Relaxed structures: ZrN

Films of ZrN with (001) faces were cut to different thicknesses. Each has the bulk's composition, and bare surfaces. The in-plane lattice was held at the bulk's, and all atoms relaxed.

The (001) surface of ZrN (Fm-3m), 4.6 Å film, relaxed in PBEsol (VASP):
4
Lattice="3.2205 0 0 0 3.2205 0 0 0 15.2755" pbc="T T F"
N 1.61 1.61 6.477
Zr 0 0 6.579
Zr 1.61 1.61 8.697
N 0 0 8.799

The (001) surface of ZrN (Fm-3m), 9.1 Å film, relaxed in PBEsol (VASP):
8
Lattice="3.2205 0 0 0 3.2205 0 0 0 19.8265" pbc="T T F"
N 1.61 1.61 6.463
Zr 0 0 6.613
N 0 0 8.74
Zr 1.61 1.61 8.812
Zr 0 0 11.015
N 1.61 1.61 11.086
Zr 1.61 1.61 13.213
N 0 0 13.363
